Relaxed structures: AgCuBr2

In AgCuBr2, every Br atom was replaced by Cl or I. Each began in the structure of AgCuBr2, and the atoms and the lattice relaxed within its symmetry.

AgCuBr2 (P3m1), relaxed in PBEsol (GPAW):
{"group": "P3m1", "cell": {"a": 4.063, "c": 7.023}, "sites": [["Ag", "1b", "1/3", "2/3", 0.8545], ["Br", "1a", 0, 0, 0.0339], ["Br", "1b", "1/3", "2/3", 0.483], ["Cu", "1a", 0, 0, 0.3785]]}

AgCuCl2 (P3m1), relaxed in PBEsol (GPAW):
{"group": "P3m1", "cell": {"a": 3.806, "c": 6.832}, "sites": [["Ag", "1b", "1/3", "2/3", 0.8478], ["Cl", "1a", 0, 0, 0.0427], ["Cl", "1b", "1/3", "2/3", 0.4855], ["Cu", "1a", 0, 0, 0.374]]}

AgCuI2 (P3m1), relaxed in PBEsol (GPAW):
{"group": "P3m1", "cell": {"a": 4.341, "c": 7.338}, "sites": [["Ag", "1b", "1/3", "2/3", 0.8602], ["Cu", "1a", 0, 0, 0.3794], ["I", "1a", 0, 0, 0.0258], ["I", "1b", "1/3", "2/3", 0.4847]]}

AgCuCl2 (P3m1), held on the lattice of AgCuBr2, relaxed in PBEsol (GPAW):
{"group": "P3m1", "cell": {"a": 4.063, "c": 7.025}, "sites": [["Ag", "1b", "1/3", "2/3", 0.8597], ["Cl", "1a", 0, 0, 0.0371], ["Cl", "1b", "1/3", "2/3", 0.4826], ["Cu", "1a", 0, 0, 0.3706]]}
